TiNbCo3Al3 (P-4m2)

This crystal was modelled from TiTaCo3Al3 (P-4m2; itself made from TiCo3 by substitution) by replacing Ta by Nb.

We optimised the atoms and lattice with plane-wave PBEsol in VASP, keeping the symmetry. For comparison we relaxed it with the machine-learned potential PET-OMat-S.

Computing times, on virtual CPUs of a shared server
Method | k-points | One run
PBEsol (VASP) | 10×10×5 | 2.7 min on 4 CPUs
PET-OMat-S | n/a | under 1 s on 1 CPU
One run is the wall time to compute the 8-atom cell from scratch, at fixed geometry with those k-points, plus any analysis of its bands, orbitals and charges, which differs between methods.

The density of states is a broadened average over interpolated bands, and can be 20% or more from the value at the Fermi level itself. Bulk TiNbCo3Al3 was computed with parallel spins. At its relaxed geometry under PBEsol, one antiparallel start ends within 15 meV per magnetic atom, so the true order is left open.

Property | PBEsol | PET-OMat-S
Formation energy (eV/atom) | −0.277 | −0.284
Spin moment per atom (μB) | 0.26 | n/a
Volume per atom (Å³) | 13.24 | 13.70
Bulk modulus (GPa) | n/a | 147
Density of states at E_F (states/eV per atom) | 1.01 | n/a

It has no band gap in PBEsol, and the states at the Fermi level are mainly Co d.

At 0 K, PET-OMat-S finds no imaginary vibration in a supercell of 32 atoms.

data_TiNbCo3Al3
_symmetry_space_group_name_H-M 'P-4m2'
_symmetry_Int_Tables_number 115
_cell_length_a 3.685
_cell_length_b 3.685
_cell_length_c 7.801
_cell_angle_alpha 90
_cell_angle_beta 90
_cell_angle_gamma 90
loop_
_atom_site_label
_atom_site_fract_x
_atom_site_fract_y
_atom_site_fract_z
Al1 0.5 0 0.2382
Al2 0.5 0.5 0.5
Ti1 0 0 0
Co1 0.5 0.5 0
Co2 0 0.5 0.2482
Nb1 0 0 0.5